Relaxed structures: BaTiO3

A uniaxial stress strained BaTiO3 along [0001]. Positive strain is tensile. The atoms and the rest of the lattice relaxed, so that the only stress is the imposed one.

BaTiO3 (R3m), -1.5% uniaxial strain along [0001], relaxed in PBEsol (Quantum ESPRESSO):
{"group": "R3m", "cell": {"a": 5.66, "c": 6.84}, "sites": [["Ba", "3a", 0, 0, 0.0008], ["O", "9b", 0.0044, 0.5022, 0.0127], ["Ti", "3a", 0, 0, 0.4901]]}

BaTiO3 (R3m), -3% uniaxial strain along [0001], relaxed in PBEsol (Quantum ESPRESSO):
{"group": "R3m", "cell": {"a": 5.673, "c": 6.736}, "sites": [["Ba", "3a", 0, 0, 0.0016], ["O", "9b", 0.004, 0.502, 0.0116], ["Ti", "3a", 0, 0, 0.4924]]}

BaTiO3 (R3m), -4.5% uniaxial strain along [0001], relaxed in PBEsol (Quantum ESPRESSO) (doubtful):
{"group": "R3m", "cell": {"a": 5.689, "c": 6.632}, "sites": [["Ba", "3a", 0, 0, 0.0023], ["O", "9b", 0.0036, 0.5018, 0.0107], ["Ti", "3a", 0, 0, 0.4944]]}

BaTiO3 (R3m), -4.5% uniaxial strain along [0001], other dimensions held, relaxed in PBEsol (Quantum ESPRESSO) (doubtful):
{"group": "R3m", "cell": {"a": 5.649, "c": 6.632}, "sites": [["Ba", "3a", 0, 0, 0.0033], ["O", "9b", 0.0023, 0.5011, 0.0094], ["Ti", "3a", 0, 0, 0.4973]]}
